Cu3AgSn5 (I-4m2)

Cu3AgSn5 was built from Au3AgIn5 (I-4m2; itself made from AuIn2 by substitution) by replacing Au by Cu, then replacing In by Sn.

r2SCAN: meta-GGA DFT (VASP), gave the structure
PBEsol: plane-wave DFT (VASP), relaxed for itself
PET-OMAD-S: machine-learned potential, relaxed for itself

Computing times, on virtual CPUs of a shared Intel Xeon server
Method | k-points | One run
r2SCAN (VASP) | 8×8×8 | not given
r2SCAN (GPAW) | 8×8×8 | 15 min on 8 CPUs
PBEsol (VASP) | 8×8×8 | not given
SCAN (VASP) | 8×8×8 | not given
PET-OMAD-S | n/a | under 1 s on 1 CPU
One run is the wall time to compute the 9-atom cell from scratch, at fixed geometry with those k-points, plus any analysis of its bands, orbitals and charges, which differs between methods.

The density of states is a broadened average over interpolated bands, and can be 20% or more from the value at the Fermi level itself.

The crystal is tetragonal (I-4m2). Its primitive cell in extended XYZ format, in Å:
9
Lattice="0 -4.4773 0 0 0 4.4773 -9.4507 -2.2387 -2.2387" pbc="T T T"
Ag -4.725 -2.239 0
Sn -7.747 -2.239 0
Sn -1.703 -2.239 0
Sn -7.901 -4.477 2.239
Sn -4.725 -4.477 2.239
Sn -1.55 -4.477 2.239
Cu -3.171 -4.477 0
Cu -6.279 -2.239 2.239
Cu 0 -2.239 2.239

Property | r2SCAN | PBEsol | PET-OMAD-S
Formation energy (eV/atom) | 0.077 | −0.005 | −0.003
Volume per atom (Å³) | 21.05 | 20.64 | 20.55
Bulk modulus (GPa) | n/a | n/a | 73
Density of states at E_F (states/eV per atom) | 0.34 | 0.36 | n/a

It has no band gap in r2SCAN, and the states at the Fermi level are mainly Sn p and Cu d. With 10×10×10 k-points in place of 8×8×8, r2SCAN gives a density of states at E_F of 0.38 states/eV per atom.

At 0 K, PET-OMAD-S finds no imaginary vibration in a supercell of 36 atoms. In r2SCAN it is unstable against its elements.